Relaxed structures: Cs2AgBiBr6

Hydrostatic pressure was applied to Cs2AgBiBr6. The atoms and the lattice relaxed at each pressure.

Cs2AgBiBr6 (Fm-3m), at 1 GPa, relaxed in r2SCAN (VASP):
{"group": "Fm-3m", "cell": {"a": 11.205}, "sites": [["Ag", "4b", 0, 0, 0.5], ["Bi", "4a", 0, 0, 0], ["Br", "24e", 0, 0, 0.2529], ["Cs", "8c", 0.25, 0.25, 0.25]]}

Cs2AgBiBr6 (Fm-3m), at 1 GPa, relaxed in PBEsol (VASP):
{"group": "Fm-3m", "cell": {"a": 11.064}, "sites": [["Ag", "4b", 0, 0, 0.5], ["Bi", "4a", 0, 0, 0], ["Br", "24e", 0, 0, 0.2547], ["Cs", "8c", 0.25, 0.25, 0.25]]}

Cs2AgBiBr6 (Fm-3m), at 2 GPa, relaxed in r2SCAN (VASP):
{"group": "Fm-3m", "cell": {"a": 11.092}, "sites": [["Ag", "4b", 0, 0, 0.5], ["Bi", "4a", 0, 0, 0], ["Br", "24e", 0, 0, 0.2537], ["Cs", "8c", 0.25, 0.25, 0.25]]}

Cs2AgBiBr6 (Fm-3m), at 4 GPa, relaxed in r2SCAN (VASP):
{"group": "Fm-3m", "cell": {"a": 10.91}, "sites": [["Ag", "4b", 0, 0, 0.5], ["Bi", "4a", 0, 0, 0], ["Br", "24e", 0, 0, 0.2546], ["Cs", "8c", 0.25, 0.25, 0.25]]}
